Relaxed structures: TiSiC2

Films of TiSiC2 with (10-10) faces were cut to different thicknesses. Each has the bulk's composition, and bare surfaces. Indices refer to the conventional cell of the ordered crystal (P63mc). The in-plane lattice was held at the bulk's, and all atoms relaxed.

The (10-10) surface of TiSiC2 (P63mc), 5.6 Å film, relaxed in PBE (Quantum ESPRESSO):
16
Lattice="3.2369 0 0 0 10.4103 0 0 0 17.6722" pbc="T T F"
C 0 7.9 6.314
Si 0 9.636 6.803
Ti 1.618 6.978 7.03
C 1.618 0.102 7.314
C 1.618 4.766 7.548
Ti 1.618 2.484 7.691
Si 0 4.583 8.499
C 0 2.61 8.749
C 1.618 7.815 8.923
Si 1.618 9.788 9.173
Ti 0 7.689 9.982
C 0 9.971 10.124
C 0 5.307 10.358
Ti 0 1.773 10.642
Si 1.618 4.431 10.869
C 1.618 2.695 11.358

The (10-10) surface of TiSiC2 (P63mc), 8.4 Å film, relaxed in PBE (Quantum ESPRESSO):
24
Lattice="3.2369 0 0 0 10.4103 0 0 0 20.4755" pbc="T T F"
C 0 7.9 6.375
Si 0 9.631 6.845
Ti 1.618 7.017 7.137
C 1.618 0.099 7.353
Ti 1.618 2.515 7.538
C 1.618 4.799 7.519
Si 0 4.533 8.459
C 0 2.593 8.565
C 1.618 7.875 9.065
Si 1.618 9.786 9.226
Ti 0 7.189 10.013
C 0 10.269 10.166
C 0 5.064 10.309
Ti 0 1.984 10.463
Si 1.618 4.581 11.25
C 1.618 2.67 11.41
C 0 7.799 11.911
Si 0 9.738 12.016
Ti 1.618 7.72 12.938
C 1.618 10.004 12.957
C 1.618 5.304 13.123
Ti 1.618 1.812 13.339
Si 0 4.426 13.631
C 0 2.695 14.101

The (10-10) surface of TiSiC2 (P63mc), 11.2 Å film, relaxed in PBE (Quantum ESPRESSO):
32
Lattice="3.2369 0 0 0 10.4103 0 0 0 23.2788" pbc="T T F"
C 0 7.91 6.393
Si 0 9.634 6.875
Ti 1.618 7.037 7.166
C 1.618 0.092 7.393
Ti 1.618 2.569 7.492
C 1.618 4.822 7.502
C 0 2.628 8.51
Si 0 4.573 8.451
C 1.618 7.861 9.103
Si 1.618 9.762 9.254
Ti 0 7.226 10.094
C 0 10.244 10.203
C 0 5.078 10.308
Ti 0 1.936 10.363
Si 1.618 4.522 11.214
C 1.618 2.635 11.262
C 0 7.84 12.016
Si 0 9.727 12.064
Ti 1.618 7.142 12.916
C 1.618 10.283 12.971
C 1.618 5.039 13.075
Ti 1.618 2.021 13.185
Si 0 4.557 14.025
C 0 2.656 14.176
C 1.618 7.833 14.769
Si 1.618 9.778 14.828
Ti 0 7.774 15.787
C 0 10.027 15.776
C 0 5.297 15.886
Ti 0 1.832 16.113
Si 1.618 4.429 16.404
C 1.618 2.705 16.886

The (10-10) surface of TiSiC2 (P63mc), 14.0 Å film, relaxed in PBE (Quantum ESPRESSO):
40
Lattice="3.2369 0 0 0 10.4103 0 0 0 26.0821" pbc="T T F"
C 0 7.924 6.399
Si 0 9.644 6.892
Ti 1.618 7.053 7.173
C 1.618 0.097 7.416
Ti 1.618 2.599 7.468
C 1.618 4.84 7.494
Si 0 4.591 8.444
C 0 2.646 8.482
C 1.618 7.864 9.116
Si 1.618 9.76 9.271
Ti 0 7.232 10.113
C 0 10.243 10.228
Ti 0 1.936 10.323
C 0 5.086 10.301
C 1.618 2.642 11.22
Si 1.618 4.542 11.212
C 0 7.829 12.035
Si 0 9.71 12.086
Ti 1.618 7.177 12.974
C 1.618 10.258 13.003
Ti 1.618 1.972 13.108
C 1.618 5.053 13.079
C 0 2.624 14.047
Si 0 4.504 13.996
C 1.618 7.848 14.862
Si 1.618 9.747 14.87
Ti 0 7.141 15.759
C 0 10.291 15.781
C 0 5.038 15.855
Ti 0 2.027 15.969
Si 1.618 4.555 16.811
C 1.618 2.659 16.966
C 0 7.851 17.6
Si 0 9.796 17.638
Ti 1.618 7.804 18.614
C 1.618 10.045 18.588
C 1.618 5.302 18.666
Ti 1.618 1.848 18.909
Si 0 4.438 19.19
C 0 2.719 19.683
